Relaxed structures: TaRuRhCo

A uniaxial stress strained TaRuRhCo along [010]. Positive strain is tensile. Indices refer to the conventional cell of the ordered crystal (Pmmm). On the tetragonal axes of the simpler crystal in which Co and Ru aren't told apart, [010] is of the type <001>. The atoms and the rest of the lattice relaxed, so that the only stress is the imposed one.

TaRuRhCo (Pmmm), -3% uniaxial strain along [010], relaxed in PBEsol (VASP):
{"group": "Pmmm", "cell": {"a": 3.657, "b": 3.793, "c": 3.84}, "sites": [["Co", "1e", 0, 0.5, 0], ["Rh", "1b", 0.5, 0, 0], ["Ru", "1c", 0, 0, 0.5], ["Ta", "1h", 0.5, 0.5, 0.5]]}

TaRuRhCo (Pmmm), -1.5% uniaxial strain along [010], relaxed in PBEsol (VASP):
{"group": "Pmmm", "cell": {"a": 3.714, "b": 3.765, "c": 3.825}, "sites": [["Co", "1e", 0, 0.5, 0], ["Rh", "1b", 0.5, 0, 0], ["Ru", "1c", 0, 0, 0.5], ["Ta", "1h", 0.5, 0.5, 0.5]]}

TaRuRhCo (Pmmm), +1.5% uniaxial strain along [010], relaxed in PBEsol (VASP):
{"group": "Pmmm", "cell": {"a": 3.712, "b": 3.8, "c": 3.827}, "sites": [["Co", "1b", 0.5, 0, 0], ["Rh", "1c", 0, 0, 0.5], ["Ru", "1e", 0, 0.5, 0], ["Ta", "1h", 0.5, 0.5, 0.5]]}

TaRuRhCo (Pmmm), +3% uniaxial strain along [010], relaxed in PBEsol (VASP):
{"group": "Pmmm", "cell": {"a": 3.686, "b": 3.79, "c": 3.883}, "sites": [["Co", "1b", 0.5, 0, 0], ["Rh", "1c", 0, 0, 0.5], ["Ru", "1e", 0, 0.5, 0], ["Ta", "1h", 0.5, 0.5, 0.5]]}

TaRuRhCo (Pmmm), +3% uniaxial strain along [010], relaxed in PBE (CP2K):
{"group": "Pmmm", "cell": {"a": 3.717, "b": 3.846, "c": 3.938}, "sites": [["Co", "1b", 0.5, 0, 0], ["Rh", "1c", 0, 0, 0.5], ["Ru", "1e", 0, 0.5, 0], ["Ta", "1h", 0.5, 0.5, 0.5]]}

TaRuRhCo (Pmmm), +3% uniaxial strain along [010], other dimensions held, relaxed in PBEsol (VASP):
{"group": "Pmmm", "cell": {"a": 3.738, "b": 3.811, "c": 3.883}, "sites": [["Co", "1b", 0.5, 0, 0], ["Rh", "1c", 0, 0, 0.5], ["Ru", "1e", 0, 0.5, 0], ["Ta", "1h", 0.5, 0.5, 0.5]]}
